Orthorhombic NaMg2InSe2S2 from first principles

NaMg2InSe2S2 was modelled from NaMg2InSe4 (I-42m) by replacing 50% of the Se by S in an ordered pattern.

How was it computed?
Structure relaxed by HSE06 in our DFT code. Relaxed separately: r2SCAN (our DFT code) and the machine-learned potential PET-OMAD-S.

Computing times, on virtual CPUs of a shared AMD EPYC server
Method | k-points | One run
HSE06 (our DFT code) | 5×5×5 | 68 s on 4 CPUs
r2SCAN (our DFT code) | 5×5×5 | 64 s on 1 CPU
r2SCAN+D3(BJ) (GPAW) | 5×5×5 | not given
DD-PBE0 (our DFT code) | 3×3×3 | 58 s on 1 CPU
PET-OMAD-S | n/a | under 1 s on 1 CPU
One run is the wall time to compute the 8-atom cell from scratch, at fixed geometry with those k-points, plus any analysis of its bands, orbitals and charges, which differs between methods. One run of DD-PBE0 (our DFT code) leaves out the run for its permittivity.

The formation energy's elemental references include the S8 molecule.

Where are the atoms?
The crystal is orthorhombic (Fmm2). Its primitive cell in extended XYZ format, in Å:
8
Lattice="-3.0092 3.0092 5.6936 3.0092 -3.0092 5.6936 3.0812 3.0812 -5.6936" pbc="T T T"
Na 0 0 0.185
Mg 3.045 0.036 2.768
Mg 0.036 3.045 2.768
Se 1.447 -1.447 4.157
Se -1.447 1.447 4.157
S 1.676 1.676 1.511
S 1.406 1.406 7.204
In 0 0 5.719

Na has 2 S at 2.72 and 2 Se at 2.80 Å; Mg has 2 S at 2.48 and 2 Se at 2.58 Å; In has 2 S at 2.48 and 2 Se at 2.57 Å.

What is known of its stability?
At 0 K, HSE06 finds no imaginary vibration at the zone centre. Its HSE06 energy of mixing from NaMg2InSe4 and NaMg2InS4 in the I-42m structure is +5 meV/atom.

What does the calculation predict?
Property | Method and value
Band gap (eV) | HSE06 gives 3.15, r2SCAN gives 2.73
Formation energy (eV/atom) | HSE06 gives −1.213, r2SCAN gives −1.284, PET-OMAD-S gives −1.045
Volume per atom (Å³) | HSE06 gives 26.40, r2SCAN gives 26.31, PET-OMAD-S gives 26.11
Bulk modulus (GPa) | PET-OMAD-S gives 42
Harmonic-mean electron mass (m_e) | r2SCAN gives 0.270
Shear modulus (GPa) | PET-OMAD-S gives 11

In HSE06 the gap is direct.